Relaxed structures: Cd2Hg2STe3

One point defect at a time was put into Cd2Hg2STe3: Hg-on-Cd antisite (next to 2 S and 2 Te); Te vacancy (site 2 of 3); Hg vacancy (next to 4 Te). The perfect cell has 32 atoms. Its lattice was held, and the atoms relaxed.

Cd2Hg2STe3 (Pmm2), relaxed in PBEsol:
{"group": "Pmm2", "cell": {"a": 4.496, "b": 4.497, "c": 12.587}, "sites": [["Cd", "1a", 0, 0, 0.5076], ["Cd", "1a", 0, 0, 0.9775], ["Hg", "1d", 0.5, 0.5, 0.2418], ["Hg", "1d", 0.5, 0.5, 0.7717], ["S", "1c", 0.5, 0, 0.8771], ["Te", "1b", 0, 0.5, 0.1095], ["Te", "1b", 0, 0.5, 0.6395], ["Te", "1c", 0.5, 0, 0.3754]]}

A neutral Hg-on-Cd antisite (next to 2 S and 2 Te) in Cd2Hg2STe3 (Pmm2), 32-atom cell, relaxed in PBEsol:
{"group": "Fmm2", "cell": {"a": 8.994, "b": 17.985, "c": 25.173}, "sites": [["Cd", "4a", 0, 0, 0.2462], ["Cd", "4a", 0, 0, 0.5136], ["Cd", "4a", 0, 0, 0.746], ["Cd", "8c", 0, 0.2492, 0.5117], ["Cd", "8c", 0, 0.2494, 0.7463], ["Hg", "4a", 0, 0, 0.0071], ["Hg", "16e", 0.2472, 0.1251, 0.1143], ["Hg", "16e", 0.2497, 0.1256, 0.379], ["S", "8c", 0, 0.1251, 0.5625], ["S", "8c", 0, 0.1253, 0.061], ["Te", "8b", 0.25, 0.25, 0.1805], ["Te", "8b", 0.25, 0.25, 0.4455], ["Te", "8c", 0, 0.1246, 0.8125], ["Te", "8c", 0, 0.1253, 0.3121], ["Te", "8d", 0.2451, 0, 0.4447], ["Te", "8d", 0.2498, 0, 0.1802]]}

A neutral Hg-on-Cd antisite (next to 2 S and 2 Te) in Cd2Hg2STe3 (Pmm2), 32-atom cell, relaxed in r2SCAN:
{"group": "Fmm2", "cell": {"a": 9.094, "b": 18.185, "c": 25.338}, "sites": [["Cd", "4a", 0, 0, 0.2463], ["Cd", "4a", 0, 0, 0.5147], ["Cd", "4a", 0, 0, 0.7458], ["Cd", "8c", 0, 0.2486, 0.512], ["Cd", "8c", 0, 0.2492, 0.7463], ["Hg", "4a", 0, 0, 0.0054], ["Hg", "16e", 0.2455, 0.1251, 0.1143], ["Hg", "16e", 0.2498, 0.1258, 0.3791], ["S", "8c", 0, 0.125, 0.5629], ["S", "8c", 0, 0.1256, 0.0604], ["Te", "8b", 0.25, 0.25, 0.1803], ["Te", "8b", 0.25, 0.25, 0.4458], ["Te", "8c", 0, 0.1245, 0.8125], ["Te", "8c", 0, 0.1254, 0.312], ["Te", "8d", 0.2436, 0, 0.4448], ["Te", "8d", 0.2495, 0, 0.1801]]}

A neutral Te vacancy (site 2 of 3) in Cd2Hg2STe3 (Pmm2), 32-atom cell, relaxed in PBEsol:
{"group": "Fmm2", "cell": {"a": 8.994, "b": 17.985, "c": 25.173}, "sites": [["Cd", "8b", 0.25, 0.25, 0.2651], ["Cd", "8b", 0.25, 0.25, 0.4854], ["Cd", "8d", 0.1978, 0, 0.5081], ["Cd", "8d", 0.2432, 0, 0.2617], ["Hg", "8c", 0, 0.0765, 0.8739], ["Hg", "8c", 0, 0.1263, 0.6314], ["Hg", "8c", 0, 0.1265, 0.128], ["Hg", "8c", 0, 0.1372, 0.3591], ["S", "16e", 0.2498, 0.1232, 0.8134], ["Te", "4a", 0, 0, 0.1917], ["Te", "4a", 0, 0, 0.4243], ["Te", "4a", 0, 0, 0.6961], ["Te", "8c", 0, 0.2278, 0.9211], ["Te", "8c", 0, 0.2488, 0.197], ["Te", "16e", 0.2477, 0.1315, 0.5606]]}

A neutral Hg vacancy (next to 4 Te) in Cd2Hg2STe3 (Pmm2), 32-atom cell, relaxed in PBEsol:
{"group": "Fmm2", "cell": {"a": 8.994, "b": 17.985, "c": 25.173}, "sites": [["Cd", "16e", 0.24, 0.1252, 0.383], ["Cd", "16e", 0.2493, 0.1198, 0.6245], ["Hg", "4a", 0, 0, 0.4883], ["Hg", "4a", 0, 0, 0.7464], ["Hg", "4a", 0, 0, 0.9893], ["Hg", "8c", 0, 0.2428, 0.2589], ["Hg", "8c", 0, 0.25, 0.9889], ["S", "8b", 0.25, 0.25, 0.4349], ["S", "8d", 0.2499, 0, 0.9357], ["Te", "8b", 0.25, 0.25, 0.1884], ["Te", "8c", 0, 0.1077, 0.313], ["Te", "8c", 0, 0.1244, 0.5566], ["Te", "8c", 0, 0.1245, 0.8186], ["Te", "8c", 0, 0.1253, 0.0564], ["Te", "8d", 0.2241, 0, 0.1944]]}

A neutral Hg vacancy (next to 4 Te) in Cd2Hg2STe3 (Pmm2), 32-atom cell, relaxed in r2SCAN:
{"group": "Fmm2", "cell": {"a": 9.094, "b": 18.185, "c": 25.338}, "sites": [["Cd", "16e", 0.2414, 0.1253, 0.3837], ["Cd", "16e", 0.2489, 0.1206, 0.6239], ["Hg", "4a", 0, 0, 0.4881], ["Hg", "4a", 0, 0, 0.7457], ["Hg", "4a", 0, 0, 0.9895], ["Hg", "8c", 0, 0.2436, 0.2594], ["Hg", "8c", 0, 0.2498, 0.9889], ["S", "8b", 0.25, 0.25, 0.4352], ["S", "8d", 0.2496, 0, 0.9359], ["Te", "8b", 0.25, 0.25, 0.1884], ["Te", "8c", 0, 0.1105, 0.3147], ["Te", "8c", 0, 0.1239, 0.8189], ["Te", "8c", 0, 0.1246, 0.556], ["Te", "8c", 0, 0.1254, 0.056], ["Te", "8d", 0.2277, 0, 0.1928]]}
